Relaxed structures: HfNbN2

One point defect at a time was put into HfNbN2: N vacancy (next to 6 Hf); Nb vacancy; Hf vacancy. The perfect cell has 32 atoms. Its lattice was held, and the atoms relaxed.

A neutral N vacancy (next to 6 Hf) in HfNbN2 (P-3m1), 32-atom cell, relaxed in LDA (VASP):
{"group": "P-3m1", "cell": {"a": 6.037, "c": 10.83}, "sites": [["Hf", "2d", "1/3", "2/3", 0.8785], ["Hf", "6i", 0.1681, 0.3362, 0.1238], ["N", "1b", 0, 0, 0.5], ["N", "2c", 0, 0, 0.2512], ["N", "3e", 0, 0.5, 0], ["N", "3f", 0, 0.5, 0.5], ["N", "6i", 0.0008, 0.5004, 0.2532], ["Nb", "2d", "1/3", "2/3", 0.3759], ["Nb", "6i", 0.1664, 0.3329, 0.6262]]}

A neutral Nb vacancy in HfNbN2 (P-3m1), 32-atom cell, relaxed in LDA (VASP):
{"group": "P3m1", "cell": {"a": 6.037, "c": 10.83}, "sites": [["Hf", "1a", 0, 0, 0.1236], ["Hf", "1c", "2/3", "1/3", 0.8783], ["Hf", "3d", 0.0007, 0.5003, 0.1236], ["Hf", "3d", 0.1647, 0.3295, 0.8694], ["N", "1b", "1/3", "2/3", 0.256], ["N", "1b", "1/3", "2/3", 0.5028], ["N", "1b", "1/3", "2/3", 0.744], ["N", "1b", "1/3", "2/3", 0.9985], ["N", "3d", 0.3295, 0.1648, 0.9996], ["N", "3d", 0.3302, 0.1651, 0.2543], ["N", "3d", 0.3467, 0.1733, 0.7483], ["N", "3d", 0.3488, 0.1744, 0.4974], ["Nb", "1c", "2/3", "1/3", 0.3734], ["Nb", "3d", 0.1653, 0.3306, 0.3805], ["Nb", "3d", 0.506, 0.0121, 0.6263]]}

A neutral Hf vacancy in HfNbN2 (P-3m1), 32-atom cell, relaxed in LDA (VASP):
{"group": "P3m1", "cell": {"a": 6.037, "c": 10.83}, "sites": [["Hf", "1c", "2/3", "1/3", 0.8717], ["Hf", "3d", 0.1637, 0.3274, 0.8806], ["Hf", "3d", 0.5048, 0.0097, 0.1257], ["N", "1b", "1/3", "2/3", 0.0041], ["N", "1b", "1/3", "2/3", 0.2515], ["N", "1b", "1/3", "2/3", 0.4993], ["N", "1b", "1/3", "2/3", 0.7472], ["N", "3d", 0.3306, 0.1653, 0.5002], ["N", "3d", 0.3306, 0.1653, 0.7456], ["N", "3d", 0.3441, 0.172, 0.2556], ["N", "3d", 0.3446, 0.1723, 0.9968], ["Nb", "1a", 0, 0, 0.6243], ["Nb", "1c", "2/3", "1/3", 0.3782], ["Nb", "3d", 0.0016, 0.5008, 0.6253], ["Nb", "3d", 0.1652, 0.3305, 0.3706]]}
